Relaxed structures: CdO

One point defect at a time was put into CdO: O vacancy; Cd vacancy. The perfect cell has 32 atoms. Its lattice was held, and the atoms relaxed.

A neutral Cd vacancy in CdO (Fm-3m), 32-atom cell, spin-polarized, relaxed in PBEsol (VASP):
{"group": "Im-3m", "cell": {"a": 9.414}, "sites": [["Cd", "6b", 0, 0, 0.5], ["Cd", "24h", 0, 0.2464, 0.2464], ["O", "8c", 0.25, 0.25, 0.25], ["O", "12d", 0, 0.25, 0.5], ["O", "12e", 0, 0, 0.2682]]}
